Relaxed structures: NbReSi

In NbReSi, every Re atom was replaced by Cr, Mn, Mo or W. Each began in the structure of NbReSi, and the atoms and the lattice relaxed within its symmetry.

NbCrSi (P-62m), relaxed in PBE (VASP):
{"group": "P-62m", "cell": {"a": 6.638, "c": 3.314}, "sites": [["Cr", "3f", 0, 0.2539, 0], ["Nb", "3g", 0, 0.5953, 0.5], ["Si", "1b", 0, 0, 0.5], ["Si", "2c", "1/3", "2/3", 0]]}

NbMnSi (P-62m), spin-polarized, relaxed in PBE (VASP):
{"group": "P-62m", "cell": {"a": 6.421, "c": 3.475}, "sites": [["Mn", "3f", 0, 0.2456, 0], ["Nb", "3g", 0, 0.5894, 0.5], ["Si", "1b", 0, 0, 0.5], ["Si", "2c", "1/3", "2/3", 0]]}

NbWSi (P-62m), relaxed in PBE (VASP):
{"group": "P-62m", "cell": {"a": 6.957, "c": 3.343}, "sites": [["Nb", "3g", 0, 0.5987, 0.5], ["Si", "1b", 0, 0, 0.5], ["Si", "2c", "1/3", "2/3", 0], ["W", "3f", 0, 0.2587, 0]]}

NbCrSi (P-62m), held on the lattice of NbReSi, relaxed in PBE (VASP):
{"group": "P-62m", "cell": {"a": 6.866, "c": 3.316}, "sites": [["Cr", "3f", 0, 0.2551, 0], ["Nb", "3g", 0, 0.5989, 0.5], ["Si", "1b", 0, 0, 0.5], ["Si", "2c", "1/3", "2/3", 0]]}
